Relaxed structures: Ti4Mn3Pd

In Ti4Mn3Pd, a fraction x of the Mn atoms was replaced by Fe. Every composition used one cell of 16 atoms with 6 of these sites, and the atoms and the lattice relaxed.

Ti4Mn3Pd (P4/mmm), spin-polarized, relaxed in PBEsol (Quantum ESPRESSO):
{"group": "P4/mmm", "cell": {"a": 4.211, "c": 5.991}, "sites": [["Mn", "1a", 0, 0, 0], ["Mn", "1b", 0, 0, 0.5], ["Mn", "1c", 0.5, 0.5, 0], ["Pd", "1d", 0.5, 0.5, 0.5], ["Ti", "4i", 0, 0.5, 0.2377]]}

Ti4Mn2FePd (I-4m2), relaxed in PBEsol (Quantum ESPRESSO):
{"group": "I-4m2", "cell": {"a": 5.933, "c": 12.016}, "sites": [["Fe", "2b", 0, 0, 0.5], ["Fe", "2c", 0, 0.5, 0.25], ["Mn", "2a", 0, 0, 0], ["Mn", "2d", 0, 0.5, 0.75], ["Mn", "4e", 0, 0, 0.2506], ["Pd", "4f", 0, 0.5, 0.0002], ["Ti", "16j", 0.2488, 0.2499, 0.8687]]}

Ti4MnFe2Pd (P4/mmm), relaxed in PBEsol (Quantum ESPRESSO):
{"group": "P4/mmm", "cell": {"a": 4.177, "c": 6.042}, "sites": [["Fe", "1b", 0, 0, 0.5], ["Fe", "1c", 0.5, 0.5, 0], ["Mn", "1a", 0, 0, 0], ["Pd", "1d", 0.5, 0.5, 0.5], ["Ti", "4i", 0, 0.5, 0.2378]]}

Ti4Fe3Pd (P4/mmm), spin-polarized, relaxed in PBEsol (Quantum ESPRESSO):
{"group": "P4/mmm", "cell": {"a": 4.186, "c": 6.019}, "sites": [["Fe", "1a", 0, 0, 0], ["Fe", "1b", 0, 0, 0.5], ["Fe", "1c", 0.5, 0.5, 0], ["Pd", "1d", 0.5, 0.5, 0.5], ["Ti", "4i", 0, 0.5, 0.2392]]}
